Computed properties of LiUFe4As4 (Cmmm)

LiUFe4As4 was built from UFe2P2 (I4/mmm) by replacing 50% of the U by Li in an ordered pattern, then replacing P by As.

PBEsol: plane-wave DFT (our DFT code), gave the structure
PET-OMat-S: machine-learned potential, relaxed for itself

Computing times, on virtual CPUs of a shared AMD EPYC server
Method | k-points | One run
PBEsol (our DFT code) | 6×7×7 | 2.7 min on 2 CPUs
TASK (VASP) | 6×7×7 | not given
PET-OMat-S | n/a | under 1 s on 1 CPU
One run is the wall time to compute the 10-atom cell from scratch, at fixed geometry with those k-points, plus any analysis of its bands, orbitals and charges, which differs between methods.

In compounds of U, Np and Pu the orbital moment opposes the spin and is usually the larger, so a spin moment doesn't compare with a measured moment. Several 5f metals to which DFT gives moments, such as δ-Pu and UAl2, really have no magnetic order. Spin-orbit coupling is strong in a 5f shell, and a method leaves it out unless its name or settings say otherwise. PBEsol: Without a Hubbard U, the 5f levels lie too near the Fermi level, and PBEsol's volumes for magnetic 5f compounds are typically 4 to 5% below the measured ones. Bulk LiUFe4As4 was computed with parallel spins. At its relaxed geometry under PBEsol, the lower of two antiparallel starts ends within 15 meV per magnetic atom, so the true order is left open.

Method | Formation energy (eV/atom) | Spin moment per atom (μB) | Volume per atom (Å³) | Bulk modulus (GPa)
PBEsol | −0.341 | 0.16 | 14.77 | 137
PET-OMat-S | −0.303 | n/a | 15.47 | 106

It has no band gap in PBEsol, and the states at the Fermi level are mainly U f and Fe d. In VASP, PBEsol converged to another spin state. OptB88-vdW in the program VASP disagrees on the spin moment per atom, giving 0.00 μB. r2SCAN in the program VASP has no result, as its relaxation didn't settle in 14 steps. The hybrid HSE06 in our DFT code has no result, as its electronic state failed the program's own checks.

At 0 K, PBEsol finds no imaginary vibration at the zone centre.

Orthorhombic, Cmmm (No. 65), with a = 5.516 Å, b = 9.746 Å, c = 5.495 Å
As 4j (0, 0.131, 1/2), 4i (0, 0.371, 0)
Fe 8m (1/4, 1/4, 0.250)
Li 2a (0, 0, 0)
U 2c (0, 1/2, 1/2)